Relaxed structures: YSi2

In YSi2, one Y atom in 8 was replaced by Ca or Sc. All runs used one cell of 24 atoms, in which the atoms and the lattice relaxed.

Ca substituting for Y in YSi2 (P6/mmm), 1 in 8, relaxed in r2SCAN (VASP):
{"group": "P6/mmm", "cell": {"a": 8.15, "c": 8.025}, "sites": [["Ca", "1a", 0, 0, 0], ["Si", "4h", "1/3", "2/3", 0.2503], ["Si", "12o", 0.1672, 0.3343, 0.2515], ["Y", "1b", 0, 0, 0.5], ["Y", "3f", 0, 0.5, 0], ["Y", "3g", 0, 0.5, 0.5]]}

Ca substituting for Y in YSi2 (P6/mmm), 1 in 8, relaxed in PBEsol (VASP):
{"group": "P6/mmm", "cell": {"a": 8.151, "c": 7.801}, "sites": [["Ca", "1a", 0, 0, 0], ["Si", "4h", "1/3", "2/3", 0.2502], ["Si", "12o", 0.1671, 0.3342, 0.2515], ["Y", "1b", 0, 0, 0.5], ["Y", "3f", 0, 0.5, 0], ["Y", "3g", 0, 0.5, 0.5]]}

Sc substituting for Y in YSi2 (P6/mmm), 1 in 8, relaxed in r2SCAN (VASP):
{"group": "P6/mmm", "cell": {"a": 8.139, "c": 7.896}, "sites": [["Sc", "1a", 0, 0, 0], ["Si", "4h", "1/3", "2/3", 0.2504], ["Si", "12o", 0.1656, 0.3312, 0.2458], ["Y", "1b", 0, 0, 0.5], ["Y", "3f", 0, 0.5, 0], ["Y", "3g", 0, 0.5, 0.5]]}

Sc substituting for Y in YSi2 (P6/mmm), 1 in 8, relaxed in PBEsol (VASP):
{"group": "P6/mmm", "cell": {"a": 8.133, "c": 7.695}, "sites": [["Sc", "1a", 0, 0, 0], ["Si", "4h", "1/3", "2/3", 0.2506], ["Si", "12o", 0.1656, 0.3313, 0.2456], ["Y", "1b", 0, 0, 0.5], ["Y", "3f", 0, 0.5, 0], ["Y", "3g", 0, 0.5, 0.5]]}
